Ti2Cr6CN3 (C2)

Ti2Cr6CN3 was built from Ti8CN3 (C222; itself made from Ti2N by substitution) by replacing 75% of the Ti by Cr in an ordered pattern.

Quantum ESPRESSO relaxed the cell in PBEsol, with GBRV 1.5 ultrasoft PBEsol pseudopotentials, cutoffs of 40 Ry for the orbitals and 320 Ry for the density, and Gaussian smearing of 0.1 eV. A copy was also relaxed with the machine-learned potential MACE-MPA-0.

Computing times, on virtual CPUs of a shared server
Method | k-points | One run
PBEsol (Quantum ESPRESSO) | 7×7×5 | 2.7 min on 8 CPUs
SCAN (VASP) | 7×7×5 | not given
MACE-MPA-0 | n/a | under 1 s on 1 CPU
One run is the wall time to compute the 12-atom cell from scratch, at fixed geometry with those k-points, plus any analysis of its bands, orbitals and charges, which differs between methods.

The properties listed below are for a state with no moment on Cr. The formation energy's elemental references include diamond-cubic C. The density of states is a broadened average over interpolated bands, and can be 20% or more from the value at the Fermi level itself. A review of the runs doubts the density of states, as the average over energy may be far from the value at the Fermi level itself, and can even change the other way.

The crystal is monoclinic (C2). Its primitive cell in extended XYZ format, in Å:
12
Lattice="-4.8058 -0.147 0.0504 1.7279 -4.4868 0.0504 -0.0557 -0.0839 5.5677" pbc="T T T"
C -1.541 -2.376 2.834
N -4.8 -0.151 0.05
N -3.959 -2.47 4.253
N -2.392 -0.111 1.415
Ti 0.079 -3.392 0.05
Ti -3.223 -1.259 2.834
Cr -0.746 -1.269 4.209
Cr -3.226 -1.196 0.05
Cr -2.401 -3.504 4.262
Cr -2.253 -3.538 1.46
Cr 0.043 -3.428 2.834
Cr -0.834 -1.146 1.407

Formation energy (eV/atom): PBEsol gives −0.596, MACE-MPA-0 gives −0.516
Volume per atom (Å³): PBEsol gives 10.12, MACE-MPA-0 gives 10.22
Bulk modulus (GPa): MACE-MPA-0 gives 164
Density of states within 0.4 eV of E_F (states/eV per atom): PBEsol gives 0.90

It has no band gap in PBEsol, and the states at the Fermi level are mainly Cr d.

At 0 K, MACE-MPA-0 finds no imaginary vibration in a supercell of 48 atoms.